MgLaAuAl (F-43m)

The starting structure is that of MgLaZn2 (Fm-3m), with Zn replaced by equal parts of Au and Al in one ordered arrangement.

Method
Structure relaxed by PBE in the program GPAW. Relaxed separately: the machine-learned potential PET-OMat-S.

Computing times, on virtual CPUs of a shared server
Method | k-points | One run
PBE (GPAW) | 9×9×9 | 58 s on 2 CPUs
PET-OMat-S | n/a | under 1 s on 1 CPU
One run is the wall time to compute the 4-atom cell from scratch, at fixed geometry with those k-points, plus any analysis of its bands, orbitals and charges, which differs between methods.

The density of states is a broadened average over interpolated bands, and can be 20% or more from the value at the Fermi level itself. The Fermi velocity is from interpolated bands, which at times puts it 10 to 20% too low.

Structure
The crystal is cubic (F-43m). Its primitive cell in POSCAR format:
MgLaAuAl
1.0
0 3.597 3.597
3.597 0 3.597
3.597 3.597 0
Mg Al La Au
1 1 1 1
Direct
0 0 0
0.25 0.25 0.25
0.5 0.5 0.5
0.75 0.75 0.75

Properties
Property | PBE | PET-OMat-S
Formation energy (eV/atom) | −0.493 | −0.491
Volume per atom (Å³) | 23.27 | 23.15
Bulk modulus (GPa) | 62 | 60
Density of states at E_F (states/eV per atom) | 0.44 | n/a
Shear modulus (GPa) | 16 | 14
Debye temperature from elasticity (K) | 181 | 166
Highest phonon at Γ (cm⁻¹) | 216 | 212
Mean Fermi velocity (10⁵ m/s) | 6.7 | n/a

It has no band gap in PBE.

Stability
At 0 K, PBE finds no imaginary vibration at the zone centre.